Relaxed structures from a DFT study of P on O's site in GeO2 (P3121)

They can include metastable forms and reference structures, such as a clean host or a free molecule. Learned potentials proposed many of the starting structures, and made any amorphous part.

A periodic cell (Ge24O47P, charge +3), relaxed in HSE06:
72
Lattice="-4.9875 -8.6387 0 -9.9751 0 0 0 0 -11.3487" pbc="T T T"
Ge -3.947 -6.266 -11.234
O -6.834 -0.289 -10.999
O -1.933 -0.292 -10.879
O -9.235 -4.484 -10.832
O -4.824 -4.925 -10.626
O -11.349 -2.876 -9.948
O -6.381 -2.698 -9.933
O -13.805 -7.367 -9.719
Ge -10.301 -4.18 -9.471
Ge -7.529 -0.062 -9.442
Ge -5.573 -4.071 -9.287
Ge -7.392 -8.628 -9.241
O -7.617 -6.772 -9.165
O -11.239 -5.546 -8.951
O -8.646 -1.225 -8.852
O -3.679 -0.999 -8.704
P -6.705 -5.881 -8.254
O -11.45 -8.192 -8.206
Ge -4.96 -7.352 -8.198
O -9.167 -3.885 -8.173
O -4.283 -3.753 -8.181
O -1.015 -0.117 -8.186
Ge -11.025 -6.623 -7.589
Ge -8.551 -2.382 -7.544
Ge -3.588 -2.297 -7.509
O -9.388 -6.915 -7.107
O -6.896 -2.654 -7.083
O -1.976 -2.72 -7.013
O -13.837 -7.335 -6.912
O -7.098 -5.76 -6.757
O -11.715 -6.01 -6.1
O -9.403 -1.84 -6.142
O -4.445 -1.725 -6.118
Ge -8.578 -6.227 -5.757
Ge -11.056 -2.053 -5.668
Ge -6.085 -2.026 -5.654
Ge -13.336 -6.339 -5.547
O -4.178 -4.842 -5.266
O -1.701 -0.503 -5.205
O -6.758 -0.515 -5.122
O -9.142 -4.749 -5.043
O -8.544 -7.29 -4.41
O -6.24 -3.159 -4.348
O -13.633 -7.346 -4.166
O -11.193 -3.069 -4.236
Ge -5.158 -4.428 -3.871
Ge -2.73 -0.09 -3.871
Ge -10.305 -4.466 -3.779
Ge -7.76 -0.144 -3.761
O -6.118 -5.817 -3.467
O -3.82 -1.346 -3.366
O -8.832 -1.454 -3.31
O -11.408 -5.674 -3.227
O -4.247 -3.981 -2.451
O -6.85 -8.302 -2.421
O -11.847 -8.345 -2.319
O -9.304 -4.064 -2.234
Ge -6.245 -6.739 -2.001
Ge -3.686 -2.399 -1.985
Ge -11.446 -6.737 -1.821
Ge -8.739 -2.337 -1.835
O -2.065 -2.603 -1.381
O -9.795 -6.771 -1.258
O -7.116 -2.667 -1.343
O -4.778 -7.101 -1.135
O -7.216 -5.778 -0.9
Ge -8.873 -5.372 -0.893
O -4.549 -1.756 -0.606
O -12.318 -6.02 -0.469
O -9.609 -1.65 -0.52
Ge -6.189 -1.858 -0.117
Ge -1.296 -1.852 -0.023

A periodic cell (Ge24O47P, charge +2, net moment 1 μB), relaxed in HSE06:
72
Lattice="-4.9875 -8.6387 0 -9.9751 0 0 0 0 -11.3487" pbc="T T T"
O -6.8 -0.561 -10.855
O -1.751 -0.437 -10.948
O -9.199 -4.764 -10.803
O -4.13 -4.713 -10.84
O -8.829 -7.405 -10.077
O -6.222 -3.162 -9.956
O -13.793 -7.368 -9.903
O -11.164 -2.969 -9.922
Ge -7.662 -8.584 -9.562
Ge -10.259 -4.358 -9.507
Ge -7.685 -0.108 -9.462
Ge -5.125 -4.411 -9.402
O -11.249 -5.574 -8.819
O -8.816 -1.278 -8.847
O -3.617 -1.19 -8.836
Ge -5.147 -6.754 -8.585
O -6.485 -7.856 -8.488
O -11.69 -8.25 -8.137
P -7.698 -5.095 -8.107
O -9.002 -3.928 -8.103
O -4.137 -3.856 -8.083
Ge -11.14 -6.733 -7.505
Ge -3.524 -2.327 -7.533
Ge -8.569 -2.232 -7.424
O -4.342 -7.116 -7.097
O -9.517 -6.989 -6.97
O -1.883 -2.592 -7.023
O -6.919 -2.513 -7.037
O -7.414 -5.455 -6.59
O -4.393 -1.721 -6.151
O -11.973 -6.082 -6.135
O -9.449 -1.774 -6.04
Ge -13.626 -6.359 -5.675
Ge -8.759 -6.18 -5.621
Ge -6.027 -1.933 -5.626
Ge -1.152 -1.949 -5.58
O -4.369 -4.849 -5.236
O -1.755 -0.382 -5.17
O -9.492 -4.705 -5.116
O -6.701 -0.41 -5.142
O -13.786 -7.423 -4.312
O -8.591 -7.212 -4.266
O -6.229 -3.033 -4.302
O -11.365 -2.959 -4.187
Ge -7.688 -8.616 -3.767
Ge -5.215 -4.349 -3.793
Ge -7.736 -0.055 -3.778
Ge -10.386 -4.3 -3.673
O -8.719 -1.388 -3.267
O -11.397 -5.62 -3.172
O -6.251 -5.62 -3.222
O -3.768 -1.238 -3.228
O -4.167 -3.921 -2.475
O -11.742 -8.282 -2.396
O -6.69 -8.244 -2.394
O -9.309 -3.95 -2.356
Ge -11.117 -6.756 -1.887
Ge -6.105 -6.703 -1.873
Ge -8.599 -2.436 -1.885
Ge -3.608 -2.375 -1.911
O -9.439 -6.896 -1.469
O -6.974 -2.757 -1.361
O -1.986 -2.691 -1.353
O -4.459 -6.962 -1.34
O -9.429 -1.76 -0.503
O -4.484 -1.795 -0.511
O -11.882 -6.229 -0.387
O -6.938 -6.101 -0.446
Ge -8.625 -6.308 -0.061
Ge -13.564 -6.252 -0.041
Ge -6.111 -2.101 -0.008
Ge -11.082 -1.978 -0.04

A periodic cell (Ge24O47P, charge +1), relaxed in HSE06:
72
Lattice="-4.9875 -8.6387 0 -9.9751 0 0 0 0 -11.3487" pbc="T T T"
Ge -8.694 -6.359 -11.307
Ge -3.788 -6.184 -11.223
O -1.823 -0.492 -11.054
O -6.82 -0.3 -10.925
O -9.242 -4.804 -10.764
O -4.566 -4.777 -10.624
O -8.763 -7.506 -9.994
O -11.251 -3.014 -10.022
O -6.206 -2.707 -9.895
O -13.88 -7.341 -9.765
Ge -2.68 -0.16 -9.579
Ge -10.242 -4.294 -9.439
Ge -7.654 -0.035 -9.437
Ge -5.428 -4.111 -9.206
O -11.276 -5.571 -8.877
O -3.708 -1.352 -8.889
O -8.736 -1.263 -8.899
O -6.347 -8.593 -8.424
Ge -5.334 -7.172 -8.362
P -7.016 -5.582 -8.327
O -11.63 -8.213 -8.121
O -9.188 -3.864 -8.1
O -4.18 -3.888 -8.008
Ge -11.083 -6.667 -7.54
Ge -3.532 -2.369 -7.489
Ge -8.574 -2.334 -7.53
O -9.43 -6.888 -7.066
O -6.908 -2.541 -7.075
O -4.333 -7.301 -6.964
O -1.896 -2.653 -6.998
O -7.071 -5.55 -6.69
O -11.955 -6.071 -6.161
O -9.384 -1.742 -6.125
O -4.414 -1.69 -6.147
Ge -8.55 -6.098 -5.793
Ge -13.592 -6.374 -5.657
Ge -6.064 -1.929 -5.661
Ge -11.031 -1.976 -5.63
O -4.337 -4.858 -5.222
O -9.296 -4.675 -5.163
O -1.676 -0.411 -5.222
O -6.685 -0.403 -5.108
O -8.449 -7.15 -4.428
O -6.245 -3.045 -4.34
O -13.731 -7.361 -4.237
O -11.228 -2.995 -4.234
Ge -7.64 -8.583 -3.868
Ge -5.218 -4.339 -3.804
Ge -10.244 -4.336 -3.725
Ge -7.718 -0.034 -3.748
O -8.715 -1.369 -3.271
O -3.744 -1.19 -3.329
O -11.31 -5.595 -3.173
O -6.252 -5.591 -3.196
O -6.695 -8.221 -2.453
O -4.205 -3.849 -2.482
O -9.181 -3.972 -2.394
O -11.802 -8.212 -2.334
Ge -3.605 -2.295 -1.984
Ge -6.165 -6.688 -1.852
Ge -8.561 -2.428 -1.899
Ge -11.254 -6.658 -1.79
O -1.987 -2.677 -1.462
O -6.921 -2.616 -1.358
O -9.606 -6.922 -1.316
O -4.554 -6.929 -1.23
O -4.45 -1.642 -0.592
O -7.045 -6.124 -0.454
O -9.432 -1.796 -0.528
O -12.109 -6.029 -0.371
Ge -11.095 -2.024 -0.106
Ge -6.083 -1.839 -0.049

A periodic cell (Ge24O47P, net moment 1 μB), relaxed in HSE06:
72
Lattice="-4.9875 -8.6387 0 -9.9751 0 0 0 0 -11.3487" pbc="T T T"
Ge -8.665 -6.345 -11.333
O -9.315 -4.8 -10.859
O -4.18 -4.633 -10.896
O -6.758 -0.265 -10.913
O -1.701 -0.41 -10.84
O -8.815 -7.487 -10.017
O -13.733 -7.238 -9.962
O -11.253 -3.002 -9.998
O -6.055 -2.737 -9.969
Ge -12.698 -8.558 -9.489
Ge -10.248 -4.308 -9.469
Ge -5.167 -4.182 -9.519
Ge -2.711 -0.073 -9.458
P -6.945 -5.416 -9.003
O -3.705 -1.393 -8.956
O -8.711 -1.247 -8.979
O -11.247 -5.609 -8.916
O -11.695 -8.206 -8.107
O -4.165 -3.939 -8.101
O -9.267 -3.825 -8.112
O -6.716 -8.387 -8.048
Ge -8.61 -2.3 -7.597
Ge -6.145 -6.828 -7.458
Ge -11.093 -6.676 -7.549
Ge -3.575 -2.406 -7.548
O -6.985 -2.615 -7.061
O -4.473 -7.025 -7.006
O -9.443 -6.883 -7.04
O -1.953 -2.66 -6.994
O -11.964 -6.052 -6.178
O -9.448 -1.664 -6.212
O -4.473 -1.733 -6.216
O -6.926 -6.29 -5.971
Ge -13.605 -6.302 -5.664
Ge -6.112 -1.969 -5.695
Ge -11.07 -1.948 -5.66
Ge -8.618 -6.327 -5.604
O -4.276 -4.77 -5.16
O -6.734 -0.429 -5.181
O -1.739 -0.419 -5.159
O -9.183 -4.756 -5.133
O -8.843 -7.413 -4.263
O -13.719 -7.338 -4.269
O -11.164 -2.996 -4.275
O -6.251 -3.026 -4.317
Ge -10.167 -4.317 -3.764
Ge -5.241 -4.332 -3.775
Ge -7.711 -0.02 -3.799
Ge -2.74 -0.021 -3.792
O -11.216 -5.61 -3.274
O -3.716 -1.375 -3.335
O -8.725 -1.326 -3.273
O -6.291 -5.593 -3.208
O -11.709 -8.236 -2.431
O -6.737 -8.233 -2.423
O -9.163 -3.921 -2.397
O -4.235 -3.917 -2.413
Ge -11.108 -6.693 -1.917
Ge -6.141 -6.698 -1.872
Ge -8.565 -2.372 -1.89
Ge -3.596 -2.378 -1.924
O -9.475 -6.954 -1.394
O -4.498 -6.905 -1.352
O -6.922 -2.553 -1.36
O -1.961 -2.616 -1.392
O -11.957 -6.017 -0.556
O -4.425 -1.583 -0.615
O -7.011 -6.102 -0.482
O -9.437 -1.736 -0.525
Ge -6.056 -1.778 -0.056
Ge -3.618 -6.209 -0.019
Ge -11.085 -1.951 -0.029

A periodic cell (Ge24O47P, charge -1), relaxed in HSE06:
72
Lattice="-4.9875 -8.6387 0 -9.9751 0 0 0 0 -11.3487" pbc="T T T"
Ge -8.468 -6.278 -11.134
O -4.22 -4.658 -10.897
O -6.742 -0.279 -10.905
O -9.308 -4.75 -10.83
O -1.708 -0.416 -10.832
O -8.88 -7.597 -10.028
O -13.738 -7.267 -10
O -11.288 -3.01 -10.027
O -6.067 -2.767 -9.974
Ge -12.701 -8.566 -9.498
Ge -10.27 -4.291 -9.46
Ge -5.291 -4.293 -9.53
Ge -2.726 -0.111 -9.435
P -7.071 -5.444 -9
O -3.708 -1.462 -8.978
O -8.713 -1.259 -8.99
O -11.249 -5.621 -8.929
O -11.714 -8.206 -8.105
O -4.238 -4.012 -8.127
O -6.739 -8.466 -8.011
O -9.431 -3.768 -8.032
Ge -11.1 -6.675 -7.556
Ge -3.637 -2.487 -7.579
Ge -8.651 -2.289 -7.588
Ge -6.202 -6.841 -7.537
O -4.512 -7.011 -7.051
O -9.464 -6.9 -7.02
O -2.025 -2.737 -6.981
O -7.035 -2.567 -7.026
O -11.988 -6.049 -6.199
O -4.506 -1.758 -6.25
O -9.505 -1.626 -6.222
O -6.912 -6.395 -5.964
Ge -3.665 -6.294 -5.714
Ge -1.146 -1.977 -5.691
Ge -6.133 -1.939 -5.681
Ge -8.597 -6.343 -5.608
O -4.274 -4.743 -5.204
O -1.797 -0.462 -5.172
O -9.137 -4.761 -5.131
O -6.686 -0.384 -5.141
O -13.684 -7.29 -4.281
O -11.154 -3.02 -4.296
O -6.256 -3.015 -4.312
O -8.852 -7.408 -4.246
Ge -12.624 -8.558 -3.75
Ge -10.122 -4.308 -3.766
Ge -5.234 -4.329 -3.811
Ge -2.755 -0.029 -3.795
O -6.25 -5.631 -3.289
O -3.737 -1.378 -3.331
O -11.122 -5.601 -3.207
O -8.669 -1.219 -3.234
O -6.712 -8.254 -2.454
O -11.602 -8.168 -2.401
O -4.233 -3.926 -2.437
O -9.109 -3.85 -2.431
Ge -6.107 -6.71 -1.926
Ge -3.596 -2.393 -1.929
Ge -8.536 -2.311 -1.889
Ge -10.968 -6.645 -1.808
O -4.455 -6.925 -1.409
O -1.95 -2.608 -1.421
O -6.9 -2.521 -1.361
O -9.359 -6.85 -1.246
O -6.918 -6.026 -0.567
O -4.404 -1.6 -0.611
O -11.952 -5.984 -0.53
O -9.442 -1.712 -0.528
Ge -3.626 -6.212 -0.044
Ge -11.091 -1.945 -0.04
Ge -6.029 -1.792 -0.034

A periodic cell (Ge24O47P, charge +5), relaxed in DD-RSH-CAM:
72
Lattice="-4.9875 -8.6387 0 -9.9751 0 0 0 0 -11.3487" pbc="T T T"
Ge -6.09 -1.978 -11.339
Ge -3.83 -6.417 -11.165
O -9.469 -4.859 -10.989
O -6.737 -0.483 -10.799
O -1.74 -0.377 -10.704
O -4.461 -5.014 -10.462
Ge -11.093 -4.866 -10.421
O -11.562 -3.233 -10.292
O -13.874 -7.661 -10.022
O -6.224 -3.01 -9.955
Ge -7.802 -0.248 -9.483
Ge -7.367 -8.541 -9.206
O -7.644 -6.715 -9.191
Ge -5.35 -4.268 -9.207
O -11.469 -5.742 -9.038
O -8.636 -1.695 -9.014
O -3.66 -0.92 -8.726
P -7.28 -5.537 -8.292
O -11.989 -8.308 -8.066
O -8.347 -4.465 -8.091
O -6.171 -8.606 -7.962
O -4.264 -3.7 -8.032
Ge -11.348 -6.78 -7.672
Ge -8.299 -2.659 -7.656
Ge -3.664 -2.179 -7.517
O -9.691 -6.931 -7.175
O -6.738 -2.576 -7.005
O -2.055 -2.567 -7.024
O -7.232 -6.245 -6.787
Ge -6.021 -7.701 -6.557
O -4.638 -6.78 -6.647
O -9.357 -2.199 -6.385
O -11.982 -6.071 -6.245
O -4.43 -1.507 -6.139
Ge -8.919 -6.328 -5.806
Ge -10.952 -2.128 -5.819
Ge -6.029 -1.828 -5.606
Ge -13.494 -6.157 -5.465
O -1.411 -0.33 -5.318
O -9.345 -4.869 -5.055
O -3.946 -4.572 -5.028
O -6.746 -0.374 -5.041
O -8.406 -7.379 -4.604
O -11.043 -2.862 -4.273
O -6.146 -2.94 -4.311
O -13.699 -7.31 -4.204
Ge -5.09 -4.18 -3.806
Ge -2.566 0.001 -3.836
Ge -10.304 -4.306 -3.733
Ge -7.759 -0.007 -3.709
O -6.011 -5.614 -3.53
O -3.598 -1.26 -3.398
O -8.72 -1.353 -3.216
O -11.491 -5.387 -3.133
O -6.587 -8.109 -2.555
O -4.28 -3.767 -2.357
O -11.932 -8.113 -2.269
O -9.195 -3.985 -2.296
Ge -6.021 -6.547 -2.095
Ge -11.341 -6.581 -1.888
Ge -3.64 -2.237 -1.947
Ge -8.626 -2.269 -1.785
O -9.645 -6.687 -1.665
O -1.998 -2.359 -1.481
O -4.499 -6.774 -1.337
O -7.07 -2.676 -1.242
Ge -8.734 -5.361 -1.095
O -7.098 -5.743 -0.986
O -4.534 -1.635 -0.613
O -9.567 -1.763 -0.464
O -12.068 -5.916 -0.321
Ge -1.248 -1.899 -0.015

A periodic cell (Ge24O47P, charge +4, net moment 1 μB), relaxed in DD-RSH-CAM:
72
Lattice="-4.9875 -8.6387 0 -9.9751 0 0 0 0 -11.3487" pbc="T T T"
Ge -8.479 -6.376 -11.329
O -4.397 -4.962 -11.016
O -6.785 -0.303 -10.855
O -9.041 -4.839 -10.833
O -1.713 -0.502 -10.754
O -13.81 -7.227 -10.219
Ge -5.524 -5.856 -10.009
O -11.135 -3.106 -10.036
O -8.547 -7.334 -9.905
O -6.28 -2.725 -9.768
Ge -12.821 -8.51 -9.559
Ge -10.128 -4.401 -9.57
Ge -2.686 -0.082 -9.42
O -11.135 -5.652 -9.003
O -8.833 -1.176 -9.047
O -3.769 -1.315 -8.907
P -6.145 -3.403 -8.446
O -11.925 -8.119 -8.162
O -9.119 -3.852 -8.247
O -6.676 -8.48 -8.025
O -4.732 -3.57 -7.926
Ge -8.794 -2.266 -7.758
Ge -11.211 -6.655 -7.612
Ge -3.644 -2.224 -7.483
O -6.935 -2.536 -7.325
O -9.667 -6.968 -6.947
O -2.094 -2.65 -6.937
O -4.64 -7.209 -6.708
Ge -6.271 -7.651 -6.608
O -12.157 -5.938 -6.374
O -9.514 -1.739 -6.314
O -7.157 -6.278 -6.161
O -4.521 -1.541 -6.175
Ge -11.089 -2.018 -5.673
Ge -8.805 -6.284 -5.639
Ge -3.649 -6.309 -5.594
Ge -6.084 -1.867 -5.605
O -1.689 -0.319 -5.299
O -9.259 -4.705 -5.179
O -6.918 -0.461 -5.233
O -4.344 -4.806 -5.146
O -6.303 -3.086 -4.464
O -8.823 -7.383 -4.299
O -13.585 -7.267 -4.176
O -11.125 -2.91 -4.243
Ge -7.736 -8.567 -3.757
Ge -10.133 -4.253 -3.758
Ge -5.265 -4.308 -3.79
Ge -12.639 -8.609 -3.718
O -11.06 -5.613 -3.289
O -3.613 -1.313 -3.3
O -6.281 -5.541 -3.155
O -8.6 -1.274 -3.17
O -11.46 -8.236 -2.52
O -6.626 -8.179 -2.53
O -4.311 -3.79 -2.466
O -9.154 -3.856 -2.42
Ge -10.852 -6.717 -1.996
Ge -5.97 -6.706 -1.946
Ge -3.631 -2.332 -1.889
Ge -8.585 -2.352 -1.835
O -4.318 -6.955 -1.578
O -9.248 -6.954 -1.394
O -2.05 -2.613 -1.317
O -7.011 -2.64 -1.179
O -11.743 -6.091 -0.635
O -9.504 -1.716 -0.541
O -4.512 -1.673 -0.538
O -6.729 -6.284 -0.369
Ge -13.389 -6.23 -0.313
Ge -11.1 -2.002 -0.006
Ge -6.122 -1.788 -0.015

A periodic cell (Ge24O47P, charge +3), relaxed in DD-RSH-CAM:
72
Lattice="-4.9875 -8.6387 0 -9.9751 0 0 0 0 -11.3487" pbc="T T T"
Ge -3.958 -6.301 -11.214
O -6.846 -0.345 -10.965
O -9.255 -4.485 -10.855
O -1.96 -0.329 -10.845
O -4.798 -4.988 -10.551
O -11.316 -2.873 -9.978
O -6.364 -2.757 -9.965
O -13.793 -7.387 -9.715
Ge -10.272 -4.15 -9.496
Ge -7.509 -0.038 -9.435
Ge -5.561 -4.088 -9.28
Ge -7.363 -8.636 -9.221
O -7.584 -6.809 -9.128
O -11.188 -5.488 -8.933
O -8.581 -1.184 -8.797
O -3.622 -0.982 -8.643
O -11.451 -8.101 -8.244
Ge -4.932 -7.379 -8.213
P -6.686 -5.92 -8.238
O -9.153 -3.819 -8.228
O -4.312 -3.698 -8.185
O -0.973 -0.12 -8.229
Ge -11.012 -6.57 -7.604
Ge -8.548 -2.365 -7.541
Ge -3.601 -2.29 -7.488
O -9.405 -6.85 -7.103
O -2.017 -2.703 -6.971
O -6.926 -2.634 -7.049
O -13.859 -7.331 -6.911
O -7.105 -5.776 -6.766
O -9.441 -1.876 -6.174
O -11.744 -6.02 -6.14
O -4.482 -1.747 -6.13
Ge -8.556 -6.227 -5.775
Ge -11.06 -2.078 -5.661
Ge -13.328 -6.369 -5.569
Ge -6.092 -2.05 -5.644
O -4.164 -4.9 -5.248
O -1.682 -0.56 -5.158
O -6.754 -0.577 -5.07
O -9.146 -4.809 -5.009
O -8.467 -7.314 -4.481
O -6.195 -3.208 -4.388
O -11.14 -3.091 -4.254
O -13.574 -7.369 -4.205
Ge -5.122 -4.442 -3.883
Ge -2.702 -0.084 -3.872
Ge -10.293 -4.477 -3.778
Ge -7.742 -0.149 -3.748
O -6.048 -5.808 -3.427
O -8.798 -1.438 -3.284
O -3.79 -1.303 -3.345
O -11.388 -5.655 -3.205
O -4.231 -3.927 -2.505
O -6.857 -8.251 -2.444
O -11.862 -8.304 -2.329
O -9.316 -4.051 -2.245
Ge -6.259 -6.719 -1.992
Ge -3.714 -2.368 -1.998
Ge -11.459 -6.72 -1.827
Ge -8.775 -2.334 -1.842
O -2.133 -2.562 -1.352
O -9.835 -6.701 -1.26
O -7.192 -2.656 -1.3
O -4.851 -7.085 -1.071
O -7.267 -5.763 -0.96
Ge -8.896 -5.332 -0.92
O -4.63 -1.776 -0.662
O -9.674 -1.669 -0.567
O -12.367 -6.076 -0.492
Ge -6.225 -1.89 -0.109
Ge -1.324 -1.852 -0.028

A periodic cell (Ge24O47P, charge +2, net moment 1 μB), relaxed in DD-RSH-CAM:
72
Lattice="-4.9875 -8.6387 0 -9.9751 0 0 0 0 -11.3487" pbc="T T T"
O -1.751 -0.483 -10.923
O -9.203 -4.81 -10.783
O -4.042 -4.741 -10.845
O -6.838 -0.627 -10.801
O -8.787 -7.423 -10.119
O -6.173 -3.221 -10.02
O -13.785 -7.365 -9.902
O -11.103 -2.986 -9.941
Ge -7.628 -8.559 -9.574
Ge -10.22 -4.357 -9.497
Ge -5.038 -4.389 -9.455
Ge -7.698 -0.097 -9.444
O -11.18 -5.55 -8.784
O -8.797 -1.248 -8.799
O -3.529 -1.127 -8.776
O -6.46 -7.768 -8.574
Ge -5.117 -6.713 -8.621
O -11.713 -8.186 -8.165
O -4.116 -3.776 -8.151
P -7.718 -5.08 -8.072
O -8.988 -3.901 -8.12
Ge -11.145 -6.715 -7.502
Ge -3.519 -2.294 -7.53
Ge -8.587 -2.236 -7.419
O -4.37 -7.041 -7.125
O -1.927 -2.59 -6.969
O -6.963 -2.499 -7.011
O -9.571 -7.005 -6.912
O -7.504 -5.449 -6.572
O -12.014 -6.095 -6.17
O -4.44 -1.743 -6.19
O -9.492 -1.833 -6.06
Ge -13.639 -6.372 -5.694
Ge -8.797 -6.201 -5.607
Ge -6.04 -1.955 -5.637
Ge -1.164 -1.981 -5.557
O -4.365 -4.895 -5.204
O -9.546 -4.773 -5.073
O -6.707 -0.464 -5.127
O -1.752 -0.44 -5.121
O -13.752 -7.461 -4.374
O -8.532 -7.225 -4.289
O -6.186 -3.062 -4.343
O -11.346 -2.984 -4.185
Ge -7.663 -8.611 -3.753
Ge -5.192 -4.348 -3.796
Ge -7.725 -0.062 -3.796
Ge -10.398 -4.311 -3.653
O -8.686 -1.37 -3.251
O -6.196 -5.594 -3.182
O -3.723 -1.204 -3.18
O -11.388 -5.599 -3.108
O -4.166 -3.864 -2.514
O -11.741 -8.25 -2.447
O -6.679 -8.194 -2.412
O -9.325 -3.908 -2.38
Ge -11.114 -6.769 -1.885
Ge -6.104 -6.684 -1.867
Ge -8.624 -2.42 -1.896
Ge -3.623 -2.356 -1.902
O -9.46 -6.871 -1.454
O -4.492 -6.942 -1.3
O -7.032 -2.731 -1.338
O -2.039 -2.675 -1.304
O -6.968 -6.113 -0.479
O -9.477 -1.774 -0.546
O -4.548 -1.815 -0.547
O -11.894 -6.327 -0.394
Ge -8.627 -6.315 -0.069
Ge -13.55 -6.284 -0.039
Ge -6.142 -2.118 -0.013
Ge -11.092 -1.996 -0.034

A periodic cell (Ge24O47P, charge +1), relaxed in DD-RSH-CAM:
72
Lattice="-4.9875 -8.6387 0 -9.9751 0 0 0 0 -11.3487" pbc="T T T"
Ge -8.701 -6.372 -11.294
Ge -3.807 -6.215 -11.204
O -1.85 -0.546 -11.048
O -6.838 -0.336 -10.889
O -9.246 -4.849 -10.73
O -4.58 -4.847 -10.569
O -11.218 -3.038 -10.065
O -8.703 -7.515 -10.006
O -6.152 -2.72 -9.919
O -13.883 -7.35 -9.752
Ge -2.65 -0.157 -9.585
Ge -10.227 -4.285 -9.443
Ge -7.648 -0.015 -9.424
Ge -5.414 -4.102 -9.205
O -3.654 -1.316 -8.851
O -8.69 -1.23 -8.857
O -11.243 -5.529 -8.843
O -6.306 -8.568 -8.486
Ge -5.301 -7.179 -8.368
P -6.978 -5.578 -8.332
O -11.629 -8.142 -8.155
O -9.198 -3.809 -8.135
O -4.192 -3.826 -8.031
Ge -11.084 -6.633 -7.539
Ge -8.583 -2.323 -7.53
Ge -3.542 -2.344 -7.482
O -6.945 -2.513 -7.052
O -4.327 -7.28 -6.973
O -9.459 -6.844 -7.05
O -1.941 -2.631 -6.959
O -7.097 -5.556 -6.719
O -11.982 -6.089 -6.183
O -9.423 -1.78 -6.151
O -4.457 -1.704 -6.175
Ge -8.537 -6.1 -5.812
Ge -13.587 -6.398 -5.665
Ge -6.076 -1.946 -5.664
Ge -11.035 -2.008 -5.621
O -4.344 -4.922 -5.2
O -1.655 -0.471 -5.175
O -9.294 -4.732 -5.128
O -6.682 -0.456 -5.068
O -8.368 -7.171 -4.496
O -6.212 -3.085 -4.389
O -13.689 -7.396 -4.279
O -11.186 -3.038 -4.258
Ge -7.612 -8.578 -3.872
Ge -5.202 -4.347 -3.819
Ge -10.223 -4.352 -3.719
Ge -7.7 -0.039 -3.743
O -3.708 -1.15 -3.306
O -6.202 -5.568 -3.158
O -8.671 -1.355 -3.243
O -11.27 -5.576 -3.117
O -6.694 -8.174 -2.481
O -4.208 -3.788 -2.54
O -11.816 -8.166 -2.352
O -9.176 -3.933 -2.422
Ge -3.627 -2.269 -1.998
Ge -6.178 -6.675 -1.85
Ge -8.576 -2.416 -1.899
Ge -11.269 -6.65 -1.77
O -2.044 -2.66 -1.447
O -6.974 -2.588 -1.314
O -9.662 -6.914 -1.25
O -4.61 -6.92 -1.178
O -9.49 -1.817 -0.573
O -4.507 -1.655 -0.638
O -7.096 -6.135 -0.5
O -12.161 -6.073 -0.379
Ge -11.121 -2.046 -0.124
Ge -6.102 -1.838 -0.045

A periodic cell (Ge24O47P, net moment 1 μB), relaxed in DD-RSH-CAM:
72
Lattice="-4.9875 -8.6387 0 -9.9751 0 0 0 0 -11.3487" pbc="T T T"
Ge -8.67 -6.361 -11.332
O -4.176 -4.68 -10.872
O -6.752 -0.305 -10.884
O -9.317 -4.85 -10.825
O -1.702 -0.462 -10.81
O -8.763 -7.501 -10.041
O -13.691 -7.262 -9.993
O -11.215 -3.034 -10.034
O -5.999 -2.749 -10.009
Ge -12.676 -8.556 -9.489
Ge -10.228 -4.31 -9.47
Ge -5.138 -4.17 -9.531
Ge -2.694 -0.071 -9.459
P -6.909 -5.394 -8.992
O -11.209 -5.577 -8.877
O -3.668 -1.365 -8.924
O -8.666 -1.219 -8.947
O -9.266 -3.775 -8.151
O -6.717 -8.346 -8.074
O -11.692 -8.153 -8.138
O -4.157 -3.891 -8.136
Ge -8.62 -2.285 -7.601
Ge -11.105 -6.656 -7.546
Ge -3.586 -2.387 -7.549
Ge -6.162 -6.831 -7.438
O -4.518 -7.01 -6.97
O -9.492 -6.866 -7
O -7.029 -2.59 -7.032
O -1.999 -2.631 -6.962
O -4.519 -1.76 -6.251
O -12.01 -6.076 -6.208
O -9.491 -1.683 -6.249
O -6.971 -6.328 -5.986
Ge -13.615 -6.323 -5.659
Ge -11.077 -1.962 -5.661
Ge -6.124 -1.987 -5.697
Ge -8.636 -6.353 -5.597
O -9.179 -4.809 -5.094
O -4.277 -4.824 -5.125
O -6.732 -0.48 -5.147
O -1.734 -0.463 -5.129
O -6.21 -3.054 -4.352
O -13.678 -7.369 -4.3
O -8.812 -7.444 -4.283
O -11.116 -3.02 -4.31
Ge -10.146 -4.318 -3.761
Ge -5.225 -4.334 -3.775
Ge -7.689 -0.022 -3.795
Ge -2.719 -0.021 -3.793
O -3.673 -1.351 -3.309
O -11.174 -5.585 -3.238
O -6.251 -5.569 -3.179
O -8.684 -1.3 -3.24
O -11.705 -8.189 -2.461
O -6.734 -8.182 -2.458
O -9.159 -3.873 -2.426
O -4.237 -3.868 -2.447
Ge -11.113 -6.678 -1.915
Ge -6.153 -6.679 -1.873
Ge -8.576 -2.354 -1.888
Ge -3.605 -2.361 -1.929
O -9.516 -6.935 -1.359
O -2.005 -2.593 -1.363
O -4.544 -6.88 -1.319
O -6.965 -2.523 -1.329
O -4.468 -1.597 -0.656
O -12 -6.043 -0.59
O -9.483 -1.757 -0.558
O -7.053 -6.122 -0.518
Ge -6.061 -1.784 -0.062
Ge -3.627 -6.228 -0.021
Ge -11.097 -1.97 -0.029
